Relaxed structures: ZrTi2FeNi2

Biaxial strain was applied to ZrTi2FeNi2 in the (001) plane. Positive strain is tensile. Indices refer to the conventional cell of the ordered crystal (P21/m). The atoms and the rest of the lattice relaxed, so that the only stress is the imposed one.

ZrTi2FeNi2 (P21/m), -1% biaxial strain in the (001) plane, relaxed in PBEsol (VASP):
{"group": "P2_1/m", "cell": {"a": 2.964, "b": 4.061, "c": 13.809, "beta": 93.45}, "sites": [["Fe", "2e", 0.4767, 0.75, 0.9233], ["Ni", "2e", 0.0148, 0.75, 0.555], ["Ni", "2e", 0.4485, 0.25, 0.7841], ["Ti", "2e", 0.0196, 0.75, 0.072], ["Ti", "2e", 0.4928, 0.75, 0.408], ["Zr", "2e", 0.0589, 0.25, 0.2526]]}

ZrTi2FeNi2 (P21/m), +1% biaxial strain in the (001) plane, relaxed in PBEsol (VASP):
{"group": "P2_1/m", "cell": {"a": 3.025, "b": 4.143, "c": 13.523, "beta": 94.33}, "sites": [["Fe", "2e", 0.4718, 0.75, 0.9232], ["Ni", "2e", 0.0184, 0.75, 0.5541], ["Ni", "2e", 0.4386, 0.25, 0.7831], ["Ti", "2e", 0.0229, 0.75, 0.0721], ["Ti", "2e", 0.491, 0.75, 0.4085], ["Zr", "2e", 0.0695, 0.25, 0.2522]]}

ZrTi2FeNi2 (P21/m), +2% biaxial strain in the (001) plane, relaxed in PBEsol (VASP):
{"group": "P2_1/m", "cell": {"a": 3.055, "b": 4.184, "c": 13.385, "beta": 94.56}, "sites": [["Fe", "2e", 0.4706, 0.75, 0.9232], ["Ni", "2e", 0.0194, 0.75, 0.5536], ["Ni", "2e", 0.4367, 0.25, 0.7827], ["Ti", "2e", 0.0235, 0.75, 0.0721], ["Ti", "2e", 0.4908, 0.75, 0.4088], ["Zr", "2e", 0.0712, 0.25, 0.2519]]}

ZrTi2FeNi2 (P21/m), +2% biaxial strain in the (001) plane, other dimensions held, relaxed in PBEsol (VASP):
{"group": "P2_1/m", "cell": {"a": 3.055, "b": 4.184, "c": 13.667, "beta": 94.1}, "sites": [["Fe", "2e", 0.4736, 0.75, 0.9236], ["Ni", "2e", 0.0159, 0.75, 0.5535], ["Ni", "2e", 0.4439, 0.25, 0.7839], ["Ti", "2e", 0.0209, 0.75, 0.0719], ["Ti", "2e", 0.4918, 0.75, 0.4091], ["Zr", "2e", 0.0642, 0.25, 0.2513]]}
